Crystal record: YFeIrSi2 (I-4m2)

The starting structure is a calculated one from the Open Quantum Materials Database.

Our DFT code relaxed the cell in r2SCAN, with our DFT code's soft PAW datasets, plane waves to 500 eV, Gaussian smearing of 0.1 eV. That geometry also served for the hybrid HSE06 (our DFT code). A copy was also relaxed with PBEsol (our DFT code) and the machine-learned potential SevenNet-l3i5.

Computing times, on virtual CPUs of a shared AMD EPYC server
Method | k-points | One run
r2SCAN (our DFT code) | 10×10×10 | 54 s on 1 CPU
r2SCAN (VASP) | 10×10×10 | not given
PBEsol (our DFT code) | 10×10×10 | 36 s on 1 CPU
r2SCAN+SOC (VASP) | 10×10×10 | not given
r2SCAN (our DFT code, second run) | 10×10×10 | 36 s on 1 CPU
HSE06 (our DFT code) | 10×10×10 | 46 s on 8 CPUs
SevenNet-l3i5 | n/a | under 1 s on 1 CPU
PBEsol+DMFT (w2dynamics) | 10×10×10 | not given
One run is the wall time to compute the 5-atom cell from scratch, at fixed geometry with those k-points, plus any analysis of its bands, orbitals and charges, which differs between methods. DMFT's k-points and times are for primitive cells, which can have fewer atoms, and one run covers its bands and all the iterations of its loop.

The properties listed below are for a state with no moment on Fe. HSE06 tends to make a metal's bands too wide and its moments too large, so a GGA is often nearer to measurement. The density of states is a broadened average over interpolated bands, and can be 20% or more from the value at the Fermi level itself. A review of the runs doubts the formation energy from HSE06 (our DFT code), as a missing or small moment may come from starting with too little spin, or none.

Property | r2SCAN | HSE06 | PBEsol | SevenNet-l3i5
Formation energy (eV/atom) | −0.868 | n/a | −0.959 | −0.883
Volume per atom (Å³) | 15.65 | n/a | 15.39 | 15.93
Bulk modulus (GPa) | n/a | n/a | 172 | 158
Density of states at E_F (states/eV per atom) | 0.41 | 0.29 | 0.46 | n/a
Shear modulus (GPa) | n/a | n/a | 100 | 64
Debye temperature from elasticity (K) | n/a | n/a | 457 | 371
Highest phonon at Γ (cm⁻¹) | n/a | n/a | 443 | 403

It has no band gap in r2SCAN. It has none in HSE06 either. Dynamical mean-field theory (PBEsol+DMFT in w2dynamics; U = 6.6 eV and J = 0.82 eV on Fe d) describes the paramagnet at 600 K. Such results depend on U and J. The paramagnet is a Fermi liquid. It has a mass enhancement of 1.2 and no large unscreened d moment.

At 0 K, PBEsol finds no imaginary vibration at the zone centre.

The crystal is tetragonal (I-4m2). Its primitive cell in POSCAR format:
YFeIrSi2
1.0
-4.019 0 0
0 4.019 0
-2.0095 2.0095 -4.8448
Si Fe Y Ir
2 1 1 1
Direct
0.3714 0.3714 0.2572
0.6286 0.6286 0.7428
0.75 0.25 0.5
0 0 0
0.25 0.75 0.5